Tetragonal Zr8Cu2FeNi from first principles

Zr8Cu2FeNi was derived from Zr4CoNi (I422) by replacing Co by Cu, then replacing 50% of the Ni by Fe in an ordered pattern.

Method
Our DFT code relaxed the cell in r2SCAN, with our DFT code's soft PAW datasets, plane waves to 500 eV, Gaussian smearing of 0.1 eV. A copy was also relaxed with the hybrid HSE06 (our DFT code), PBEsol (VASP) and the machine-learned potential MACE-MPA-0.

Computing times, on virtual CPUs of a shared AMD EPYC server
Method | k-points | One run
r2SCAN (our DFT code) | 7×5×5 | 1.7 min on 1 CPU
r2SCAN (VASP) | 7×5×5 | not given
PBEsol (VASP) | 7×5×5 | not given
OFR2 (VASP) | 7×5×5 | not given
r2SCAN+rVV10 (our DFT code) | 7×5×5 | 67 s on 1 CPU
HSE06 (our DFT code) | 7×5×5 | 1.9 min on 8 CPUs
HISS (our DFT code) | 7×5×5 | 1.8 min on 8 CPUs
MACE-MPA-0 | n/a | under 1 s on 1 CPU
One run is the wall time to compute the 12-atom cell from scratch, at fixed geometry with those k-points, plus any analysis of its bands, orbitals and charges, which differs between methods.

The properties listed below are for a state with no moment on Fe or Ni. HSE06 tends to make a metal's bands too wide and its moments too large, so a GGA is often nearer to measurement. The density of states is a broadened average over interpolated bands, and can be 20% or more from the value at the Fermi level itself.

Properties
Method | Formation energy (eV/atom) | Volume per atom (Å³) | Bulk modulus (GPa) | Density of states within 0.4 eV of E_F (states/eV per atom)
r2SCAN | −0.109 | 18.65 | n/a | 1.17
HSE06 | 0.017 | 18.78 | n/a | 0.84
PBEsol | −0.184 | 18.00 | n/a | 1.21
MACE-MPA-0 | −0.164 | 18.93 | 108 | n/a

It has no band gap in r2SCAN, and the states at the Fermi level are mainly Zr d. It has none in HSE06 or HISS either.

Stability
At 0 K, LDA in our DFT code finds no imaginary vibration at the zone centre.

Structure
Tetragonal, P422 (No. 89), with a = 6.505 Å, c = 5.290 Å
Cu 1a (0, 0, 0), 1d (1/2, 1/2, 1/2)
Fe 1b (0, 0, 1/2)
Ni 1c (1/2, 1/2, 0)
Zr 8p (0.333, 0.161, 0.252)